NiPt6Ga (P4/mmm)

NiPt6Ga was derived from FePt6Si (P4/mmm; itself made from Ni3Fe by substitution) by replacing Fe by Ni, then replacing Si by Ga.

Method
Structure relaxed by PBEsol in the program VASP. Relaxed separately: the machine-learned potential SevenNet-0.

Computing times, on virtual CPUs of a shared server
Method | k-points | One run
PBEsol (VASP) | 6×6×6 | 3.7 min on 16 CPUs
SevenNet-0 | n/a | under 1 s on 1 CPU
One run is the wall time to compute the 16-atom cell from scratch, at fixed geometry with those k-points, plus any analysis of its bands, orbitals and charges, which differs between methods.

The density of states is a broadened average over interpolated bands, and can be 20% or more from the value at the Fermi level itself. Bulk NiPt6Ga was computed with one antiparallel order, which can lower its symmetry. At its relaxed geometry under PBEsol, the parallel order ends within 15 meV per magnetic atom, so the true order is left open. The k-mesh alone can make changes of about 3% in the density of states, so its trend here is hardly resolved.

Structure
The crystal is tetragonal (P4/mmm). Its 16-atom cell in POSCAR format:
NiPt6Ga
1.0
-3.8593 -3.8593 0
-3.8593 3.8593 0
-3.8593 0 -7.705
Ga Ni Pt
2 2 12
Direct
0.25 0.25 0.5
0.75 0.75 0.5
0 0 0
0.5 0.5 0
0.5 0 0
0.8734 0.8734 0.7533
0.8734 0.3734 0.7533
0.75 0.25 0.5
0.1266 0.1266 0.2467
0.1266 0.6266 0.2467
0 0.5 0
0.3734 0.3734 0.7533
0.3734 0.8734 0.7533
0.25 0.75 0.5
0.6266 0.6266 0.2467
0.6266 0.1266 0.2467

Stability
At 0 K, SevenNet-0 finds no imaginary vibration in a supercell of 64 atoms.

Properties
Method | Formation energy (eV/atom) | Volume per atom (Å³) | Bulk modulus (GPa) | Density of states within 0.4 eV of E_F (states/eV per atom)
PBEsol | −0.232 | 14.35 | n/a | 1.12
SevenNet-0 | −0.246 | 14.95 | 227 | n/a

It has no band gap in PBEsol, and the states at the Fermi level are mainly Pt d and Ni d.